Relaxed structures: Na2HCl

In Na2HCl, every Cl atom was replaced by F or I. Each began in the structure of Na2HCl, and the atoms and the lattice relaxed within its symmetry.

Na2HCl (P4/mmm), unstable to distortion according to a learned potential, relaxed in HSE06 (VASP):
{"group": "P4/mmm", "cell": {"a": 3.823, "c": 5.392}, "sites": [["Cl", "1c", 0.5, 0.5, 0], ["H", "1b", 0, 0, 0.5], ["Na", "1a", 0, 0, 0], ["Na", "1d", 0.5, 0.5, 0.5]]}

Na2HCl (P4/mmm), unstable to distortion according to a learned potential, relaxed in r2SCAN (VASP):
{"group": "P4/mmm", "cell": {"a": 3.79, "c": 5.359}, "sites": [["Cl", "1c", 0.5, 0.5, 0], ["H", "1b", 0, 0, 0.5], ["Na", "1a", 0, 0, 0], ["Na", "1d", 0.5, 0.5, 0.5]]}

Na2HCl (P4/mmm), unstable to distortion according to a learned potential, relaxed in PBEsol+D3 (GPAW):
{"group": "P4/mmm", "cell": {"a": 3.777, "c": 5.338}, "sites": [["Cl", "1c", 0.5, 0.5, 0], ["H", "1b", 0, 0, 0.5], ["Na", "1a", 0, 0, 0], ["Na", "1d", 0.5, 0.5, 0.5]]}

Na2HCl (P4/mmm), unstable to distortion according to a learned potential, relaxed in SCAN (VASP):
{"group": "P4/mmm", "cell": {"a": 3.778, "c": 5.328}, "sites": [["Cl", "1c", 0.5, 0.5, 0], ["H", "1b", 0, 0, 0.5], ["Na", "1a", 0, 0, 0], ["Na", "1d", 0.5, 0.5, 0.5]]}

Na2HCl (P4/mmm), unstable to distortion according to a learned potential, relaxed in MS0 (VASP):
{"group": "P4/mmm", "cell": {"a": 3.786, "c": 5.35}, "sites": [["Cl", "1c", 0.5, 0.5, 0], ["H", "1b", 0, 0, 0.5], ["Na", "1a", 0, 0, 0], ["Na", "1d", 0.5, 0.5, 0.5]]}

Na2HF (P4/mmm), relaxed in HSE06 (VASP):
{"group": "P4/mmm", "cell": {"a": 3.331, "c": 4.702}, "sites": [["F", "1c", 0.5, 0.5, 0], ["H", "1b", 0, 0, 0.5], ["Na", "1a", 0, 0, 0], ["Na", "1d", 0.5, 0.5, 0.5]]}

Na2HF (P4/mmm), relaxed in r2SCAN (VASP):
{"group": "P4/mmm", "cell": {"a": 3.293, "c": 4.652}, "sites": [["F", "1c", 0.5, 0.5, 0], ["H", "1b", 0, 0, 0.5], ["Na", "1a", 0, 0, 0], ["Na", "1d", 0.5, 0.5, 0.5]]}

Na2HF (P4/mmm), relaxed in LDA (SIESTA):
{"group": "P4/mmm", "cell": {"a": 3.25, "c": 4.587}, "sites": [["F", "1c", 0.5, 0.5, 0], ["H", "1b", 0, 0, 0.5], ["Na", "1a", 0, 0, 0], ["Na", "1d", 0.5, 0.5, 0.5]]}

Na2HI (P4/mmm), unstable to distortion according to a learned potential, relaxed in r2SCAN (VASP):
{"group": "P4/mmm", "cell": {"a": 4.28, "c": 5.979}, "sites": [["H", "1b", 0, 0, 0.5], ["I", "1c", 0.5, 0.5, 0], ["Na", "1a", 0, 0, 0], ["Na", "1d", 0.5, 0.5, 0.5]]}

Na2HI (P4/mmm), unstable to distortion according to a learned potential, relaxed in PBEsol+D3 (GPAW):
{"group": "P4/mmm", "cell": {"a": 4.207, "c": 5.891}, "sites": [["H", "1b", 0, 0, 0.5], ["I", "1c", 0.5, 0.5, 0], ["Na", "1a", 0, 0, 0], ["Na", "1d", 0.5, 0.5, 0.5]]}

Na2HI (P4/mmm), unstable to distortion according to a learned potential, relaxed in SCAN (VASP):
{"group": "P4/mmm", "cell": {"a": 4.272, "c": 5.977}, "sites": [["H", "1b", 0, 0, 0.5], ["I", "1c", 0.5, 0.5, 0], ["Na", "1a", 0, 0, 0], ["Na", "1d", 0.5, 0.5, 0.5]]}

Na2HI (P4/mmm), unstable to distortion according to a learned potential, relaxed in MS0 (VASP):
{"group": "P4/mmm", "cell": {"a": 4.286, "c": 5.939}, "sites": [["H", "1b", 0, 0, 0.5], ["I", "1c", 0.5, 0.5, 0], ["Na", "1a", 0, 0, 0], ["Na", "1d", 0.5, 0.5, 0.5]]}

Na2HI (P4/mmm), unstable to distortion according to a learned potential, relaxed in LDA (SIESTA):
{"group": "P4/mmm", "cell": {"a": 4.183, "c": 5.858}, "sites": [["H", "1b", 0, 0, 0.5], ["I", "1c", 0.5, 0.5, 0], ["Na", "1a", 0, 0, 0], ["Na", "1d", 0.5, 0.5, 0.5]]}
